Relaxed structures: WMoS3Te

In WMoS3Te, every Mo atom was replaced by Zr or Nb. Each began in the structure of WMoS3Te, and the atoms and the lattice relaxed within its symmetry.

WZrS3Te (P-6m2), held on the lattice of WMoS3Te, relaxed in PBE+D3(BJ) (VASP):
{"group": "P-6m2", "cell": {"a": 3.228, "c": 25.126}, "sites": [["S", "2h", "1/3", "2/3", 0.434], ["S", "2i", "2/3", "1/3", 0.2055], ["S", "2i", "2/3", "1/3", 0.3281], ["Te", "2h", "1/3", "2/3", 0.0897], ["W", "2h", "1/3", "2/3", 0.2668], ["Zr", "1e", "2/3", "1/3", 0], ["Zr", "1f", "2/3", "1/3", 0.5]]}
